Tetragonal NbCu2Ag from first principles

NbCu2Ag was modelled from NbAu2Ag (P4/mmm) by replacing Au by Cu.

How was it computed?
The DFT code relaxed the cell in r2SCAN, with the DFT code's soft PAW datasets, plane waves to 500 eV, Gaussian smearing of 0.1 eV. A copy was also relaxed with the hybrid HSE06.

Computing times, on virtual CPUs of a shared AMD EPYC server
Method | k-points | One run
r2SCAN | 13×13×5 | 34 s on 1 CPU
r2SCAN+SOC | 13×13×5 | 60 s on 1 CPU
HSE06 | 11×11×4 | 40 s on 4 CPUs
One run is the wall time to compute the 4-atom cell from scratch, at fixed geometry with those k-points, plus any analysis of its bands, orbitals and charges, which differs between methods.

The plasma energy is the unscreened one, from the bands' slopes on the Fermi surface, which was sampled on a fine grid of its own, and not on the k-mesh. It is not the plasmon's energy, which is shifted by transitions between bands. Among metals that have been measured, Drude fits to optical data mostly come within 10% of such values for simple and noble metals. They are up to about 40% lower for transition metals and their compounds, and lower still for strongly correlated ones. The mean over directions is a root mean square, and can be far from the value in any one direction: here the values in the basal plane and along c differ by a factor of up to 1.5. The resistivity is only the part that phonons cause in a perfect, ordered crystal, by the Boltzmann equation with harmonic phonons and no thermal expansion. In tests, half of 74 compounds measured 1.1 to 2 times r2SCAN's value, or 1.2 to 2.1 times PBEsol's, in part from their defects. A quarter measured more, carbides often several times as much, and a few about a third less than was computed. The mean over directions is the inverse of the mean conductivity, and is near a polycrystal's value. HSE06 tends to make a metal's bands too wide and its moments too large, so a GGA is often nearer to measurement.

Where are the atoms?
The crystal is tetragonal (P4/mmm). Its primitive cell in JSON:
{"lattice_angstrom": [[2.7394, 0.0, 0.0], [0.0, 2.7394, 0.0], [0.0, 0.0, 7.8025]], "species": ["Nb", "Ag", "Cu", "Cu"], "fractional": [[0.0, 0.0, 0.0], [0.0, 0.0, 0.5], [0.5, 0.5, 0.2538], [0.5, 0.5, 0.7462]]}

What is known of its stability?
At 0 K, r2SCAN finds no imaginary vibration in a supercell of 200 atoms. In r2SCAN it is unstable against its elements.

What does the calculation predict?
Property | Method and value
Formation energy (eV/atom) | r2SCAN gives 0.115, HSE06 gives 0.146
Volume per atom (Å³) | r2SCAN gives 14.64, HSE06 gives 14.95
Resistivity from phonons at 300 K (mean over directions), in μΩ cm | r2SCAN gives 26.0
Drude plasma energy (mean over directions), in eV | r2SCAN gives 5.94

It has no band gap in r2SCAN. It has none in HSE06 either. With denser meshes of phonons and over the Fermi surface, r2SCAN gives a resistivity from phonons at 300 K (mean over directions) of 23.7 μΩ cm.